Computed properties of SrCa4Ag2 (P21/m)

The starting structure is a calculated one from the Alexandria database (agm006048842).

Our DFT code relaxed the cell in r2SCAN, with our DFT code's soft PAW datasets, plane waves to 500 eV, Gaussian smearing of 0.1 eV. That geometry also served for the hybrid HSE06 (our DFT code). A copy was also relaxed with PBEsol (our DFT code) and the machine-learned potential PET-OMat-S.

Computing times, on virtual CPUs of a shared AMD EPYC server
Method | k-points | One run
r2SCAN (our DFT code) | 4×5×4 | 2.8 min on 2 CPUs
r2SCAN (GPAW) | 4×5×4 | not given
PBEsol (our DFT code) | 4×5×4 | 2.1 min on 1 CPU
MS0 (VASP) | 4×5×4 | not given
r2SCAN+SOC (our DFT code) | 4×5×4 | 91 s on 6 CPUs
HSE06 (our DFT code) | 4×5×4 | 4.2 min on 8 CPUs
PET-OMat-S | n/a | under 1 s on 1 CPU
One run is the wall time to compute the 14-atom cell from scratch, at fixed geometry with those k-points, plus any analysis of its bands, orbitals and charges, which differs between methods.

HSE06 tends to make a metal's bands too wide and its moments too large, so a GGA is often nearer to measurement. The density of states is a broadened average over interpolated bands, and can be 20% or more from the value at the Fermi level itself.

Property | r2SCAN | HSE06 | PBEsol | PET-OMat-S
Formation energy (eV/atom) | −0.160 | n/a | −0.167 | −0.196
Volume per atom (Å³) | 34.48 | n/a | 32.81 | 34.69
Bulk modulus (GPa) | n/a | n/a | 25 | 23
Density of states within 0.4 eV of E_F (states/eV per atom) | 0.80 | 0.68 | 0.86 | n/a
Shear modulus (GPa) | n/a | n/a | 11 | 11
Debye temperature from elasticity (K) | n/a | n/a | 188 | 186
Highest phonon at Γ (cm⁻¹) | n/a | n/a | 231 | 221

It has no band gap in r2SCAN. It has none in HSE06 either.

At 0 K, PBEsol finds no imaginary vibration at the zone centre.

Monoclinic, P21/m (No. 11), with a = 8.418 Å, b = 6.901 Å, c = 8.970 Å, β = 112.1°
Ca 2e (0.392, 3/4, 0.018), 2e (0.344, 1/4, 0.265), 4f (0.240, 0.001, 0.581)
Sr 2e (0.002, 1/4, 0.848)
Ag 2e (0.019, 3/4, 0.729), 2e (0.586, 1/4, 0.626)